Relaxed structures: TiO2

In TiO2, one Ti atom in 12 was replaced by Nb or Hf. All runs used one cell of 36 atoms, in which the atoms and the lattice relaxed.

TiO2 (I4/m), relaxed in PBEsol:
{"group": "I4/m", "cell": {"a": 8.663, "c": 3.762}, "sites": [["O", "8h", 0.001, 0.6511, 0.5], ["O", "8h", 0.1598, 0.8385, 0], ["Ti", "8h", 0.0027, 0.2922, 0]]}

Nb substituting for Ti in TiO2 (I4/m), 1 in 12, relaxed in PBEsol:
36
Lattice="-4.329 4.3325 -5.6965 4.329 4.3325 5.6965 4.329 4.3325 -5.6965" pbc="T T T"
Ti 0 6.107 -7.596
O -1.386 7.257 -7.602
O 1.386 7.257 -7.601
Ti 2.523 8.639 -7.614
O 1.395 10.049 -7.595
Ti -1.74 4.397 -5.696
Ti 1.741 4.397 -5.696
O 0 5.636 -5.696
O 2.932 5.737 -5.696
O 3.021 8.667 -5.696
O -1.306 4.335 -3.798
O 1.306 4.334 -3.799
Ti 0 6.107 -3.797
O -1.386 7.257 -3.791
O 1.386 7.257 -3.792
O 4.33 7.368 -3.796
Ti 2.523 8.639 -3.779
O 1.395 10.049 -3.798
O 4.33 9.975 -3.791
O 0.001 3.035 -1.901
Ti 1.805 4.307 -1.919
O 0.001 5.643 -1.905
O 2.933 5.718 -1.903
Ti 4.329 6.861 -1.892
O 3.023 8.668 -1.898
O 5.635 8.666 -1.897
O 1.397 1.404 0
Ti 0.001 2.558 0
O 1.31 4.335 0
Nb 0 6.133 0
O 1.422 7.292 0
O 7.237 7.292 0
O 4.327 7.359 0
Ti 1.805 4.307 1.919
O 2.933 5.718 1.903
Ti 4.329 6.861 1.892

Hf substituting for Ti in TiO2 (I4/m), 1 in 12, relaxed in PBEsol:
36
Lattice="-4.3454 4.3736 -5.6761 4.3465 4.3746 5.6761 4.3465 4.3746 -5.6761" pbc="T T T"
Ti 0.025 6.182 -7.563
O -1.382 7.327 -7.587
O 1.399 7.34 -7.588
Ti 2.526 8.745 -7.596
O 1.383 10.138 -7.567
Ti -1.783 4.447 -5.676
Ti 1.783 4.414 -5.676
O 0 5.71 -5.676
O 2.949 5.809 -5.676
Ti 4.331 6.94 -5.676
O 3.017 8.735 -5.676
O -1.309 4.373 -3.783
O 1.315 4.395 -3.782
Ti 0.025 6.182 -3.79
O -1.382 7.327 -3.765
O 1.399 7.34 -3.764
O 4.357 7.426 -3.77
Ti 2.526 8.745 -3.756
O 1.383 10.138 -3.786
O 4.334 10.032 -3.721
O -0.012 5.657 -1.955
O 0.011 3.051 -1.906
Ti 1.818 4.322 -1.92
O 2.946 5.754 -1.885
Ti 4.321 6.91 -1.876
O 3.037 8.747 -1.893
O 5.662 8.77 -1.894
O 1.391 1.448 0
O 1.334 4.362 0
Hf 0.019 6.181 0
O 1.495 7.43 0
O 4.354 7.437 0
O 7.209 7.412 0
Ti 1.818 4.322 1.92
O 2.946 5.754 1.885
Ti 4.321 6.91 1.876
